Crystal record: Ca2Ag2BiSb (Pmc21)

Ca2Ag2BiSb was built from CaAgSb (Pnma) by replacing 50% of the Sb by Bi in an ordered pattern.

Structure relaxed by r2SCAN in our DFT code. Relaxed separately: the hybrid HSE06 (our DFT code), PBEsol (our DFT code) and the machine-learned potential SevenNet-l3i5.

Computing times, on virtual CPUs of a shared AMD EPYC server
Method | k-points | One run
r2SCAN (our DFT code) | 3×5×3 | 74 s on 1 CPU
r2SCAN (VASP) | 3×5×3 | not given
PBEsol (our DFT code) | 3×5×3 | 49 s on 1 CPU
r2SCAN+D3(BJ)-ATM (our DFT code) | 3×5×3 | 56 s on 1 CPU
TM (VASP) | 3×5×3 | not given
PBEsol0 (our DFT code) | 2×4×2 | 1.9 min on 2 CPUs
HSE06 (our DFT code) | 2×4×2 | 90 s on 2 CPUs
SevenNet-l3i5 | n/a | under 1 s on 1 CPU
One run is the wall time to compute the 12-atom cell from scratch, at fixed geometry with those k-points, plus any analysis of its bands, orbitals and charges, which differs between methods. Semilocal runs correct the energies, forces and stresses of PBEsol0 (our DFT code) and HSE06 (our DFT code) for a coarse k-mesh, and a single run's time leaves them out.

Spin-orbit coupling is left out of the properties listed below, though the crystal holds Bi and Sb. The HSE06 k-mesh is coarse, which can put its gap about 0.1 eV off.

The crystal is orthorhombic (Pmc21). Its primitive cell in extended XYZ format, in Å:
12
Lattice="7.7823 0 0 0 4.6247 0 0 0 8.591" pbc="T T T"
Ca 4.064 1.156 5.955
Ca 3.667 3.469 2.637
Ca 7.558 3.469 1.658
Ca 0.173 1.156 6.932
Ag 4.944 1.156 0.454
Ag 2.906 3.469 8.005
Ag 6.797 3.469 4.882
Ag 1.053 1.156 3.841
Bi 5.848 1.156 3.285
Bi 1.957 1.156 1.01
Sb 1.918 3.469 5.31
Sb 5.809 3.469 7.576

At 0 K, SevenNet-l3i5 finds no imaginary vibration in a supercell of 24 atoms.

Property | r2SCAN | HSE06 | PBEsol | SevenNet-l3i5
Band gap (eV) | 0.16 | 0.32 | 0.00 | n/a
Formation energy (eV/atom) | −0.717 | −0.724 | −0.646 | −0.623
Volume per atom (Å³) | 25.77 | 25.98 | 24.80 | 26.31
Harmonic-mean electron mass (m_e) | n/a | 0.073 | n/a | n/a
Harmonic-mean hole mass (m_e) | n/a | 0.08 | n/a | n/a

The hybrid PBEsol0 in our DFT code disagrees on the band gap, giving 0.87 eV.